Computed properties of WVSi4 (P4/mmm)

WVSi4 was derived from WMoSi4 (P4/mmm; itself made from WSi2 by substitution) by replacing Mo by V.

GPAW relaxed the cell in PBEsol, with GPAW's PBE PAW data sets, plane waves to 500 eV, Gaussian smearing of 0.1 eV. A copy was also relaxed with r2SCAN+rVV10 (VASP).

Computing times, on virtual CPUs of a shared server
Method | k-points | One run
PBEsol (GPAW) | 11×11×5 | 3.1 min on 2 CPUs
r2SCAN+rVV10 (VASP) | 11×11×5 | not given
One run is the wall time to compute the 6-atom cell from scratch, at fixed geometry with those k-points, plus any analysis of its bands, orbitals and charges, which differs between methods.

The plasma energy is the unscreened one, from the bands' slopes on the Fermi surface, which was sampled on a fine grid of its own, and not on the k-mesh. It is not the plasmon's energy, which is shifted by transitions between bands. Among metals that have been measured, Drude fits to optical data mostly come within 10% of such values for simple and noble metals. They are up to about 40% lower for transition metals and their compounds, and lower still for strongly correlated ones. The mean over directions is a root mean square, and can be far from the value in any one direction: here the values in the basal plane and along c differ by a factor of up to 1.5. Spin-orbit coupling can matter with W: in tests on metals with 5d elements, it lowered the plasma energy by 5% typically and 17% at most. The product ρλ of resistivity and mean free path follows from the Fermi surface alone, which was sampled on a fine grid of its own, and not on the k-mesh. It assumes one mean free path λ for all electrons, and gives neither ρ nor λ by itself. The smaller it is, the less resistivity a thin film's or wire's surfaces add. As a guide to real films it is rough: among metals that have been measured, fits to resistivity against thickness match it for some, and are larger for most, at times tenfold. The mean over directions is a harmonic one, and can be far from the value in any one direction: here the values in the basal plane and along c differ by a factor of up to 2.0. Spin-orbit coupling can matter with W: in tests on W and Pt, it raised ρλ by 10 to 25%.

Method | Formation energy (eV/atom) | Volume per atom (Å³) | Drude plasma energy (mean over directions), in eV | Resistivity times mean free path, ρλ (mean over directions), in 10⁻¹⁶ Ω m²
PBEsol | −0.487 | 13.01 | 3.52 | 19.1
r2SCAN+rVV10 | −0.384 | 12.93 | n/a | n/a

It has no band gap in PBEsol, and the states at the Fermi level are mainly V d and W d.

The crystal is tetragonal (P4/mmm). Its primitive cell in extended XYZ format, in Å:
6
Lattice="3.1644 0 0 0 3.1644 0 0 0 7.7981" pbc="T T T"
Si 0 0 2.562
Si 0 0 5.236
Si 1.582 1.582 6.552
Si 1.582 1.582 1.246
V 0 0 0
W 1.582 1.582 3.899